Relaxed structures: Y2Ir2O7

In Y2Ir2O7, one Ir atom in 8 was replaced by In or Sb. All runs used one cell of 44 atoms, in which the atoms and the lattice relaxed.

Y2Ir2O7 (Fd-3m), relaxed in r2SCAN+SOC:
{"group": "Fd-3m", "origin": 2, "cell": {"a": 10.166}, "sites": [["Ir", "16d", 0, 0, 0.5], ["O", "8a", 0.125, 0.125, 0.125], ["O", "48f", 0.0868, 0.375, 0.875], ["Y", "16c", 0, 0, 0]]}

In substituting for Ir in Y2Ir2O7 (Fd-3m), 1 in 8, relaxed in r2SCAN:
{"group": "P2/m", "cell": {"a": 7.223, "b": 7.2, "c": 10.214, "beta": 90.19}, "sites": [["In", "1c", 0, 0, 0.5], ["Ir", "1b", 0, 0.5, 0], ["Ir", "1e", 0.5, 0.5, 0], ["Ir", "1g", 0.5, 0, 0.5], ["Ir", "4o", 0.2518, 0.2533, 0.247], ["O", "2m", 0.2462, 0, 0.1653], ["O", "2m", 0.2486, 0, 0.8776], ["O", "2m", 0.2605, 0, 0.6002], ["O", "2n", 0.2483, 0.5, 0.9163], ["O", "2n", 0.2543, 0.5, 0.6243], ["O", "2n", 0.2635, 0.5, 0.3286], ["O", "4o", 0.0359, 0.228, 0.3686], ["O", "4o", 0.0461, 0.2893, 0.1205], ["O", "4o", 0.4527, 0.2111, 0.3781], ["O", "4o", 0.4641, 0.2879, 0.1249], ["Y", "1a", 0, 0, 0], ["Y", "1d", 0.5, 0, 0], ["Y", "1f", 0, 0.5, 0.5], ["Y", "1h", 0.5, 0.5, 0.5], ["Y", "4o", 0.2469, 0.2475, 0.7473]]}

In substituting for Ir in Y2Ir2O7 (Fd-3m), 1 in 8, relaxed in PBEsol:
{"group": "P2/m", "cell": {"a": 7.185, "b": 7.173, "c": 10.168, "beta": 90.12}, "sites": [["In", "1c", 0, 0, 0.5], ["Ir", "1b", 0, 0.5, 0], ["Ir", "1e", 0.5, 0.5, 0], ["Ir", "1g", 0.5, 0, 0.5], ["Ir", "4o", 0.2518, 0.2532, 0.2469], ["O", "2m", 0.2461, 0, 0.1646], ["O", "2m", 0.2489, 0, 0.8775], ["O", "2m", 0.2613, 0, 0.6013], ["O", "2n", 0.2485, 0.5, 0.9157], ["O", "2n", 0.2541, 0.5, 0.6246], ["O", "2n", 0.2635, 0.5, 0.3294], ["O", "4o", 0.0349, 0.229, 0.3684], ["O", "4o", 0.0456, 0.2885, 0.1204], ["O", "4o", 0.4528, 0.212, 0.3785], ["O", "4o", 0.4643, 0.2873, 0.1246], ["Y", "1a", 0, 0, 0], ["Y", "1d", 0.5, 0, 0], ["Y", "1f", 0, 0.5, 0.5], ["Y", "1h", 0.5, 0.5, 0.5], ["Y", "4o", 0.2471, 0.2478, 0.7477]]}

In substituting for Ir in Y2Ir2O7 (Fd-3m), 1 in 8, relaxed in r2SCAN+SOC:
{"group": "P2/m", "cell": {"a": 7.222, "b": 7.214, "c": 10.219, "beta": 90.14}, "sites": [["In", "1c", 0, 0, 0.5], ["Ir", "1b", 0, 0.5, 0], ["Ir", "1e", 0.5, 0.5, 0], ["Ir", "1g", 0.5, 0, 0.5], ["Ir", "4o", 0.2509, 0.2531, 0.2472], ["O", "2m", 0.2461, 0, 0.1653], ["O", "2m", 0.2488, 0, 0.8773], ["O", "2m", 0.2611, 0, 0.5997], ["O", "2n", 0.2487, 0.5, 0.9158], ["O", "2n", 0.2542, 0.5, 0.6248], ["O", "2n", 0.2613, 0.5, 0.3302], ["O", "4o", 0.0356, 0.2274, 0.3687], ["O", "4o", 0.0443, 0.289, 0.1209], ["O", "4o", 0.4516, 0.2114, 0.3785], ["O", "4o", 0.4635, 0.2872, 0.1246], ["Y", "1a", 0, 0, 0], ["Y", "1d", 0.5, 0, 0], ["Y", "1f", 0, 0.5, 0.5], ["Y", "1h", 0.5, 0.5, 0.5], ["Y", "4o", 0.2473, 0.2478, 0.7479]]}

In substituting for Ir in Y2Ir2O7 (Fd-3m), 1 in 8, relaxed in HSE06:
{"group": "P2/m", "cell": {"a": 7.224, "b": 7.146, "c": 10.188, "beta": 90.11}, "sites": [["In", "1a", 0, 0, 0], ["Ir", "1d", 0.5, 0, 0], ["Ir", "1f", 0, 0.5, 0.5], ["Ir", "1h", 0.5, 0.5, 0.5], ["Ir", "4o", 0.2542, 0.2532, 0.2529], ["O", "2m", 0.2391, 0, 0.3309], ["O", "2m", 0.2495, 0, 0.622], ["O", "2m", 0.2569, 0, 0.9019], ["O", "2n", 0.2459, 0.5, 0.5791], ["O", "2n", 0.2542, 0.5, 0.8771], ["O", "2n", 0.2787, 0.5, 0.1752], ["O", "4o", 0.0382, 0.2312, 0.1318], ["O", "4o", 0.05, 0.2874, 0.3817], ["O", "4o", 0.4594, 0.2034, 0.1257], ["O", "4o", 0.4678, 0.2879, 0.3734], ["Y", "1b", 0, 0.5, 0], ["Y", "1c", 0, 0, 0.5], ["Y", "1e", 0.5, 0.5, 0], ["Y", "1g", 0.5, 0, 0.5], ["Y", "4o", 0.2443, 0.2467, 0.7527]]}

Sb substituting for Ir in Y2Ir2O7 (Fd-3m), 1 in 8, relaxed in r2SCAN:
{"group": "P2/m", "cell": {"a": 7.249, "b": 7.152, "c": 10.183, "beta": 90.9}, "sites": [["Ir", "1b", 0, 0.5, 0], ["Ir", "1e", 0.5, 0.5, 0], ["Ir", "1g", 0.5, 0, 0.5], ["Ir", "4o", 0.2553, 0.251, 0.2479], ["O", "2m", 0.2471, 0, 0.5859], ["O", "2m", 0.2472, 0, 0.8759], ["O", "2m", 0.2592, 0, 0.1605], ["O", "2n", 0.2483, 0.5, 0.9139], ["O", "2n", 0.2483, 0.5, 0.3359], ["O", "2n", 0.2506, 0.5, 0.6237], ["O", "4o", 0.0392, 0.2898, 0.1269], ["O", "4o", 0.0411, 0.2101, 0.3757], ["O", "4o", 0.4652, 0.2895, 0.1256], ["O", "4o", 0.4701, 0.2091, 0.371], ["Sb", "1c", 0, 0, 0.5], ["Y", "1a", 0, 0, 0], ["Y", "1d", 0.5, 0, 0], ["Y", "1f", 0, 0.5, 0.5], ["Y", "1h", 0.5, 0.5, 0.5], ["Y", "4o", 0.2508, 0.2524, 0.7528]]}

Sb substituting for Ir in Y2Ir2O7 (Fd-3m), 1 in 8, relaxed in PBEsol:
{"group": "P2/m", "cell": {"a": 7.21, "b": 7.129, "c": 10.139, "beta": 90.79}, "sites": [["Ir", "1b", 0, 0.5, 0], ["Ir", "1e", 0.5, 0.5, 0], ["Ir", "1g", 0.5, 0, 0.5], ["Ir", "4o", 0.2552, 0.2512, 0.2478], ["O", "2m", 0.2475, 0, 0.8758], ["O", "2m", 0.249, 0, 0.588], ["O", "2m", 0.258, 0, 0.16], ["O", "2n", 0.2483, 0.5, 0.9136], ["O", "2n", 0.2495, 0.5, 0.3362], ["O", "2n", 0.2505, 0.5, 0.624], ["O", "4o", 0.0391, 0.289, 0.1263], ["O", "4o", 0.0403, 0.2128, 0.3747], ["O", "4o", 0.4654, 0.2886, 0.1253], ["O", "4o", 0.4699, 0.2103, 0.3715], ["Sb", "1c", 0, 0, 0.5], ["Y", "1a", 0, 0, 0], ["Y", "1d", 0.5, 0, 0], ["Y", "1f", 0, 0.5, 0.5], ["Y", "1h", 0.5, 0.5, 0.5], ["Y", "4o", 0.2513, 0.2526, 0.7531]]}

Sb substituting for Ir in Y2Ir2O7 (Fd-3m), 1 in 8, relaxed in r2SCAN+SOC:
{"group": "P2/m", "cell": {"a": 7.242, "b": 7.173, "c": 10.192, "beta": 90.72}, "sites": [["Ir", "1b", 0, 0.5, 0], ["Ir", "1e", 0.5, 0.5, 0], ["Ir", "1g", 0.5, 0, 0.5], ["Ir", "4o", 0.255, 0.2508, 0.2481], ["O", "2m", 0.2472, 0, 0.5855], ["O", "2m", 0.2479, 0, 0.8754], ["O", "2m", 0.2571, 0, 0.1609], ["O", "2n", 0.2487, 0.5, 0.9135], ["O", "2n", 0.2492, 0.5, 0.3369], ["O", "2n", 0.2499, 0.5, 0.6243], ["O", "4o", 0.0389, 0.2886, 0.1262], ["O", "4o", 0.0412, 0.2098, 0.3758], ["O", "4o", 0.4646, 0.2886, 0.125], ["O", "4o", 0.4691, 0.2101, 0.3719], ["Sb", "1c", 0, 0, 0.5], ["Y", "1a", 0, 0, 0], ["Y", "1d", 0.5, 0, 0], ["Y", "1f", 0, 0.5, 0.5], ["Y", "1h", 0.5, 0.5, 0.5], ["Y", "4o", 0.251, 0.2527, 0.7533]]}

Sb substituting for Ir in Y2Ir2O7 (Fd-3m), 1 in 8, relaxed in HSE06:
{"group": "P2/m", "cell": {"a": 7.258, "b": 7.093, "c": 10.146, "beta": 90.84}, "sites": [["Ir", "1b", 0, 0.5, 0], ["Ir", "1e", 0.5, 0.5, 0], ["Ir", "1g", 0.5, 0, 0.5], ["Ir", "4o", 0.2548, 0.2514, 0.2474], ["O", "2m", 0.2467, 0, 0.5838], ["O", "2m", 0.2483, 0, 0.8767], ["O", "2m", 0.261, 0, 0.1585], ["O", "2n", 0.2475, 0.5, 0.3354], ["O", "2n", 0.2485, 0.5, 0.9097], ["O", "2n", 0.2509, 0.5, 0.6217], ["O", "4o", 0.0382, 0.2933, 0.1287], ["O", "4o", 0.0419, 0.2092, 0.3751], ["O", "4o", 0.4654, 0.2975, 0.1277], ["O", "4o", 0.4694, 0.2059, 0.3693], ["Sb", "1c", 0, 0, 0.5], ["Y", "1a", 0, 0, 0], ["Y", "1d", 0.5, 0, 0], ["Y", "1f", 0, 0.5, 0.5], ["Y", "1h", 0.5, 0.5, 0.5], ["Y", "4o", 0.2488, 0.2534, 0.7526]]}

Sb substituting for Ir in Y2Ir2O7 (Fd-3m), 1 in 8, relaxed in HISS:
{"group": "P2/m", "cell": {"a": 7.238, "b": 7.07, "c": 10.11, "beta": 90.84}, "sites": [["Ir", "1b", 0, 0.5, 0], ["Ir", "1e", 0.5, 0.5, 0], ["Ir", "1g", 0.5, 0, 0.5], ["Ir", "4o", 0.2543, 0.2514, 0.2477], ["O", "2m", 0.2462, 0, 0.5821], ["O", "2m", 0.2487, 0, 0.8764], ["O", "2m", 0.2608, 0, 0.1573], ["O", "2n", 0.2462, 0.5, 0.3375], ["O", "2n", 0.249, 0.5, 0.9119], ["O", "2n", 0.251, 0.5, 0.6223], ["O", "4o", 0.0377, 0.2953, 0.1291], ["O", "4o", 0.042, 0.2071, 0.3752], ["O", "4o", 0.4653, 0.3008, 0.1274], ["O", "4o", 0.4691, 0.2041, 0.369], ["Sb", "1c", 0, 0, 0.5], ["Y", "1a", 0, 0, 0], ["Y", "1d", 0.5, 0, 0], ["Y", "1f", 0, 0.5, 0.5], ["Y", "1h", 0.5, 0.5, 0.5], ["Y", "4o", 0.2478, 0.2528, 0.7517]]}
